Relaxed structures: In2O3

Films of In2O3 with (0001) faces were cut to different thicknesses. Each has the bulk's composition, and bare surfaces. The in-plane lattice was held at the bulk's, and all atoms relaxed.

The (0001) surface of In2O3 (R-3c), 7.3 Å film, relaxed in PBEsol (VASP):
15
Lattice="5.5181 0 0 -2.759 4.7788 0 0 0 19.5741" pbc="T T F"
O 3.681 0.173 7.332
O 1.068 1.505 7.332
O 3.528 3.101 7.332
In 0 3.186 7.401
In 0 0 8.296
In 2.759 1.593 8.659
O 1.737 0 9.787
O -0.869 1.504 9.787
O 1.89 3.274 9.787
In 0 3.186 10.915
In 0 0 11.278
In 2.759 1.593 12.173
O 0.769 1.678 12.242
O -1.691 3.274 12.242
O 0.921 4.606 12.242

The (0001) surface of In2O3 (R-3c), 9.7 Å film, relaxed in PBEsol (VASP):
20
Lattice="5.5181 0 0 -2.759 4.7788 0 0 0 21.9992" pbc="T T F"
O 3.651 0.19 7.317
O 1.098 1.522 7.317
O 3.528 3.067 7.317
In 0 3.186 7.314
In 0 0 8.217
In 2.759 1.593 8.725
O -0.816 1.477 9.739
O 1.888 3.334 9.739
O -1.072 4.747 9.739
In 0 3.186 10.754
In 0 0 11.246
O 0.816 1.709 12.26
O -1.687 3.218 12.26
O 0.872 4.631 12.26
In 2.759 1.593 13.274
In 0 3.186 13.782
In 0 0 14.685
O 1.99 0.119 14.682
O 4.42 1.664 14.682
O 1.867 2.996 14.682

The (0001) surface of In2O3 (R-3c), 14.6 Å film, relaxed in PBEsol (VASP):
30
Lattice="5.5181 0 0 -2.759 4.7788 0 0 0 26.8494" pbc="T T F"
O 3.66 0.184 7.313
O 1.088 1.518 7.313
O 3.529 3.078 7.313
In 0 3.186 7.253
In 0 0 8.252
In 2.759 1.593 8.711
O -0.836 1.455 9.754
O 1.917 3.328 9.754
O -1.081 4.775 9.754
In 0 3.186 10.698
In 0 0 11.313
O 0.803 1.76 12.222
O -1.636 3.204 12.222
O 0.834 4.594 12.222
In 2.759 1.593 13.046
In 0 3.186 13.804
O 1.925 0.185 14.628
O 4.395 1.575 14.628
O 1.956 3.019 14.628
In 0 0 15.537
In 2.759 1.593 16.152
O 3.84 0.003 17.095
O 0.842 1.451 17.095
O 3.595 3.324 17.095
In 0 3.186 18.138
In 0 0 18.597
O -0.77 1.701 19.536
O 1.671 3.261 19.536
O -0.901 4.595 19.536
In 2.759 1.593 19.596
